Relaxed structures: CuS

The amount of N in CuS was varied, by putting it in place of one S atom (4-fold site) in cells of 36 and 12 atoms. In each cell the atoms and the lattice relaxed.

N substituting for S (4-fold site) in CuS (P63/mmc), 5.56% N, relaxed in PBEsol (VASP):
{"group": "P31m", "cell": {"a": 6.412, "c": 16.083}, "sites": [["Cu", "3c", 0, 0.2805, 0.3962], ["Cu", "3c", 0, 0.3317, 0.7268], ["Cu", "3c", 0, 0.3326, 0.1088], ["Cu", "3c", 0, 0.6667, 0.8928], ["Cu", "3c", 0, 0.6711, 0.2721], ["Cu", "3c", 0, 0.6745, 0.6065], ["N", "1a", 0, 0, 0.4469], ["S", "1a", 0, 0, 0.0653], ["S", "1a", 0, 0, 0.5501], ["S", "1a", 0, 0, 0.935], ["S", "2b", "1/3", "2/3", 0.0656], ["S", "2b", "1/3", "2/3", 0.4322], ["S", "2b", "1/3", "2/3", 0.5617], ["S", "2b", "1/3", "2/3", 0.9353], ["S", "3c", 0, 0.337, 0.2505], ["S", "3c", 0, 0.6654, 0.7507]]}

N substituting for S (4-fold site) in CuS (P63/mmc), 16.7% N, relaxed in PBEsol (VASP):
12
Lattice="3.6329 0 0 -1.8165 3.1462 0 0 0 15.8457" pbc="T T T"
S 0 0 1.063
Cu 0 2.097 1.8
S 0 2.097 4.048
Cu 1.816 1.049 4.632
Cu 0 2.097 6.395
N 0 0 6.974
S 0 0 8.614
Cu 1.816 1.049 9.53
Cu 0 2.097 11.259
S 1.816 1.049 11.839
Cu 1.816 1.049 14.102
S 0 0 14.815
